Relaxed structures: MgW

Biaxial strain was applied to MgW in the (001) plane. Positive strain is tensile. The atoms and the rest of the lattice relaxed, so that the only stress is the imposed one.

MgW (Cmmm), -1.5% biaxial strain in the (001) plane, relaxed in PBEsol (GPAW):
{"group": "Cmmm", "cell": {"a": 3.294, "b": 4.169, "c": 4.73}, "sites": [["Mg", "2c", 0, 0.5, 0.5], ["W", "2a", 0, 0, 0]]}

MgW (Cmmm), -0.75% biaxial strain in the (001) plane, relaxed in PBEsol (GPAW):
{"group": "Cmmm", "cell": {"a": 3.319, "b": 4.201, "c": 4.715}, "sites": [["Mg", "2d", 0, 0, 0.5], ["W", "2b", 0, 0.5, 0]]}

MgW (Cmmm), +0.75% biaxial strain in the (001) plane, relaxed in PBEsol (GPAW):
{"group": "Cmmm", "cell": {"a": 3.369, "b": 4.265, "c": 4.684}, "sites": [["Mg", "2c", 0, 0.5, 0.5], ["W", "2a", 0, 0, 0]]}

MgW (Cmmm), +1.5% biaxial strain in the (001) plane, relaxed in PBEsol (GPAW):
{"group": "Cmmm", "cell": {"a": 3.394, "b": 4.296, "c": 4.668}, "sites": [["Mg", "2c", 0, 0.5, 0.5], ["W", "2a", 0, 0, 0]]}

MgW (Cmmm), +1.5% biaxial strain in the (001) plane, other dimensions held, relaxed in PBEsol (GPAW):
{"group": "Cmmm", "cell": {"a": 3.394, "b": 4.296, "c": 4.7}, "sites": [["Mg", "2c", 0, 0.5, 0.5], ["W", "2a", 0, 0, 0]]}
